Relaxed structures: La8PdSn2

The outermost plane of La on both faces of a (001) film of La8PdSn2 was replaced by Sc, Ce or Lu. The film has 22 atoms in its cell. They relaxed, at the in-plane lattice that an earlier step gave it.

A (001) film of La8PdSn2, about 13 Å thick (on the ordered crystal's own axes), relaxed in PBEsol:
22
Lattice="9.9859 -0.0322 0 -1.4442 5.205 0 0 0 25.1531" pbc="T T F"
La 3.961 1.099 6.653
Sn 7.199 1.997 7.552
La 0.606 2.971 7.875
La 4.637 4.089 8.318
La 7.819 4.972 8.755
Pd 2.358 0.654 8.897
La 5.076 1.409 10.02
La 2.003 3.359 10.828
La 7.952 2.206 11
Sn 5.349 4.287 11.589
La 1.495 0.415 11.771
La 5.242 1.454 13.382
Sn -0.056 2.787 13.564
La 7.326 4.836 14.153
La 3.289 3.716 14.325
La 1.66 0.461 15.133
Pd 4.379 1.215 16.256
La 7.459 2.07 16.398
La 0.656 2.985 16.835
La 4.686 4.103 17.278
Sn 8.08 5.045 17.601
La 2.776 0.77 18.5

A (001) film of La8PdSn2, about 13 Å thick (on the ordered crystal's own axes), relaxed in r2SCAN:
22
Lattice="9.9859 -0.0322 0 -1.4442 5.205 0 0 0 25.1531" pbc="T T F"
La 4.049 1.123 6.419
Sn 7.253 2.013 7.368
La 0.711 3 7.635
La 4.738 4.117 8.174
La 7.949 5.009 8.548
Pd 2.422 0.672 8.711
La 5.122 1.421 9.948
La 2.019 3.363 10.756
La 8.019 2.225 10.879
Sn 5.42 4.307 11.549
La 1.519 0.421 11.812
La 5.217 1.448 13.342
Sn -0.128 2.767 13.604
La 7.259 4.817 14.274
La 3.274 3.711 14.397
La 1.615 0.448 15.205
Pd 4.314 1.197 16.442
La 7.329 2.033 16.606
La 0.555 2.957 16.979
La 4.581 4.074 17.518
Sn 8.025 5.03 17.785
La 2.688 0.746 18.734

A (001) film of La8PdSn2, about 13 Å thick (on the ordered crystal's own axes), with Sc for the outermost La, relaxed in PBEsol:
22
Lattice="9.9859 -0.0322 0 -1.4442 5.205 0 0 0 24.8464" pbc="T T F"
Sc 3.422 0.949 6.853
Sn 7.382 2.048 7.438
La 4.837 4.145 7.712
La 0.726 3.004 7.79
La 7.761 4.956 8.722
Pd 2.121 0.588 8.985
La 5.015 1.392 9.664
La 1.991 3.355 10.676
La 8.095 2.246 10.968
Sn 5.322 4.28 11.174
La 1.561 0.433 11.895
La 5.175 1.436 12.951
Sn -0.029 2.795 13.673
La 7.183 4.796 13.878
La 3.301 3.719 14.171
La 1.721 0.478 15.182
Pd 4.616 1.281 15.862
La 7.517 2.086 16.125
La 0.455 2.929 17.134
La 4.567 4.07 17.056
Sn 7.897 4.994 17.409
Sc 3.315 0.92 17.994

A (001) film of La8PdSn2, about 13 Å thick (on the ordered crystal's own axes), with Sc for the outermost La, relaxed in r2SCAN:
22
Lattice="9.9859 -0.0322 0 -1.4442 5.205 0 0 0 24.8464" pbc="T T F"
Sc 3.428 0.951 6.687
Sn 7.417 2.058 7.275
La 4.857 4.15 7.414
La 0.758 3.013 7.501
La 7.8 4.967 8.622
Pd 2.138 0.593 8.862
La 5.055 1.403 9.581
La 2.009 3.36 10.607
La 8.136 2.258 10.906
Sn 5.362 4.291 11.129
La 1.575 0.437 11.921
La 5.162 1.432 12.926
Sn -0.069 2.784 13.717
La 7.142 4.785 13.94
La 3.283 3.714 14.239
La 1.682 0.467 15.266
Pd 4.598 1.276 15.985
La 7.478 2.075 16.224
La 4.535 4.061 17.345
La 0.436 2.924 17.432
Sn 7.861 4.984 17.572
Sc 3.309 0.918 18.16

A (001) film of La8PdSn2, about 13 Å thick (on the ordered crystal's own axes), with Ce for the outermost La, spin-polarized, relaxed in PBEsol:
22
Lattice="9.9859 -0.0322 0 -1.4442 5.205 0 0 0 24.8464" pbc="T T F"
Ce 3.935 1.092 6.673
Sn 7.156 1.986 7.437
La 0.548 2.955 7.696
La 4.526 4.059 7.865
La 7.731 4.948 8.709
Pd 2.3 0.638 8.819
La 5.036 1.397 9.92
La 1.936 3.34 10.694
La 8.008 2.222 10.898
Sn 5.351 4.288 11.324
La 1.478 0.41 11.698
La 5.259 1.459 13.149
Sn -0.058 2.787 13.522
La 7.27 4.82 13.949
La 3.356 3.734 14.152
La 1.7 0.472 14.927
Pd 4.437 1.231 16.028
La 7.547 2.094 16.137
La 0.767 3.016 16.981
La 4.744 4.119 17.15
Sn 8.122 5.056 17.409
Ce 2.802 0.777 18.174

A (001) film of La8PdSn2, about 13 Å thick (on the ordered crystal's own axes), with Lu for the outermost La, relaxed in PBEsol:
22
Lattice="9.9859 -0.0322 0 -1.4442 5.205 0 0 0 24.8464" pbc="T T F"
Lu 3.412 0.947 6.69
Sn 7.404 2.054 7.452
La 4.863 4.152 7.716
La 0.735 3.007 7.827
La 7.784 4.963 8.743
Pd 2.161 0.6 8.968
La 5.026 1.395 9.663
La 2 3.358 10.661
La 8.08 2.242 10.974
Sn 5.317 4.278 11.184
La 1.571 0.436 11.875
La 5.166 1.433 12.971
Sn -0.024 2.796 13.663
La 7.198 4.8 13.873
La 3.292 3.716 14.185
La 1.711 0.475 15.183
Pd 4.575 1.269 15.878
La 7.494 2.079 16.103
La 4.557 4.067 17.02
La 0.429 2.922 17.13
Sn 7.875 4.988 17.394
Lu 3.325 0.923 18.156

A (001) film of La8PdSn2, about 13 Å thick (on the ordered crystal's own axes), with Lu for the outermost La, relaxed in r2SCAN:
22
Lattice="9.9859 -0.0322 0 -1.4442 5.205 0 0 0 24.8464" pbc="T T F"
Lu 3.453 0.958 6.502
Sn 7.426 2.061 7.303
La 0.749 3.011 7.54
La 4.878 4.156 7.483
La 7.825 4.974 8.657
Pd 2.212 0.614 8.807
La 5.058 1.403 9.597
La 2.007 3.36 10.598
La 8.106 2.249 10.918
Sn 5.343 4.285 11.16
La 1.584 0.439 11.874
La 5.153 1.43 12.972
Sn -0.051 2.789 13.686
La 7.173 4.793 13.929
La 3.285 3.714 14.249
La 1.679 0.466 15.249
Pd 4.525 1.256 16.039
La 7.453 2.068 16.19
La 4.543 4.063 17.307
La 0.414 2.918 17.364
Sn 7.852 4.982 17.544
Lu 3.284 0.911 18.345
